Trigonal WVSi4C6 from first principles

This crystal was derived from WMoSi4C6 (P3m1; itself made from SiC by substitution) by replacing Mo by V.

How was it computed?
VASP relaxed the cell in r2SCAN, with PBE PAW potentials (C, Si, V_sv, W_sv), a 520 eV cutoff, Gaussian smearing of 0.1 eV. That geometry also served for the hybrid HSE06 (VASP). A copy was also relaxed with PBEsol (VASP) and the machine-learned potential SevenNet-0.

Computing times, on virtual CPUs of a shared Intel Xeon server
Method | k-points | One run
r2SCAN (VASP) | 13×13×2 | not given
r2SCAN (GPAW) | 13×13×2 | 4.6 min on 8 CPUs
PBEsol (VASP) | 13×13×2 | not given
HSE06 (VASP) | 12×12×2 | not given
SevenNet-0 | n/a | under 1 s on 1 CPU
One run is the wall time to compute the 12-atom cell from scratch, at fixed geometry with those k-points, plus any analysis of its bands, orbitals and charges, which differs between methods. HSE06 (VASP) takes its exact exchange from every second k-point along each axis.

The formation energy's elemental references include diamond-cubic C. HSE06 tends to make a metal's bands too wide and its moments too large, so a GGA is often nearer to measurement. The density of states is a broadened average over interpolated bands, and can be 20% or more from the value at the Fermi level itself.

What does the calculation predict?
Formation energy (eV/atom): r2SCAN gives −0.037, PBEsol gives 0.054, SevenNet-0 gives −0.050
Volume per atom (Å³): r2SCAN gives 10.97, PBEsol gives 10.91, SevenNet-0 gives 10.94
Bulk modulus (GPa): SevenNet-0 gives 210
Density of states within 0.4 eV of E_F (states/eV per atom): r2SCAN gives 0.31, HSE06 gives 0.21, PBEsol gives 0.34

It has no band gap in r2SCAN, and the states at the Fermi level are mainly V d and W d. It has none in HSE06 either.

What is known of its stability?
At 0 K, SevenNet-0 finds no imaginary vibration in a supercell of 48 atoms.

Where are the atoms?
The crystal is trigonal (P3m1). Its primitive cell in POSCAR format:
WVSi4C6
1.0
3.0921 0 0
-1.546 2.6778 0
0 0 15.8946
C Si V W
6 4 1 1
Direct
0.3333 0.6667 0.8702
0.3333 0.6667 0.3798
0.6667 0.3333 0.7122
0 0 0.2225
0 0 0.5374
0.6667 0.3333 0.0286
0.6667 0.3333 0.8323
0 0 0.3429
0.3333 0.6667 0.5018
0.3333 0.6667 0.9913
0 0 0.6648
0.6667 0.3333 0.1624